Relaxed structures: Cd2Mg2SSe3

In Cd2Mg2SSe3, a fraction x of the Se atoms was replaced by Te. Every composition used one cell of 8 atoms with 3 of these sites, and the atoms and the lattice relaxed.

Cd2Mg2SSe3 (Amm2), relaxed in r2SCAN:
{"group": "Amm2", "cell": {"a": 4.225, "b": 8.472, "c": 11.889}, "sites": [["Cd", "4d", 0, 0.2436, 0.2531], ["Mg", "2b", 0.5, 0, 0.0011], ["Mg", "2b", 0.5, 0, 0.4925], ["S", "2a", 0, 0, 0.3814], ["Se", "2a", 0, 0, 0.8803], ["Se", "4e", 0.5, 0.2483, 0.6193]]}

Cd2Mg2STe2Se (Amm2), relaxed in PBEsol:
{"group": "Amm2", "cell": {"a": 4.385, "b": 8.75, "c": 12.202}, "sites": [["Cd", "4d", 0, 0.2432, 0.2621], ["Mg", "2b", 0.5, 0, 0.4802], ["Mg", "2b", 0.5, 0, 0.9898], ["S", "2a", 0, 0, 0.3804], ["Se", "2a", 0, 0, 0.8795], ["Te", "4e", 0.5, 0.2473, 0.6229]]}

Cd2Mg2STe3 (Amm2), relaxed in PBEsol:
{"group": "Amm2", "cell": {"a": 4.443, "b": 8.898, "c": 12.52}, "sites": [["Cd", "4d", 0, 0.2345, 0.2575], ["Mg", "2b", 0.5, 0, 0.0047], ["Mg", "2b", 0.5, 0, 0.4779], ["S", "2a", 0, 0, 0.3782], ["Te", "2a", 0, 0, 0.8777], ["Te", "4e", 0.5, 0.2428, 0.6232]]}
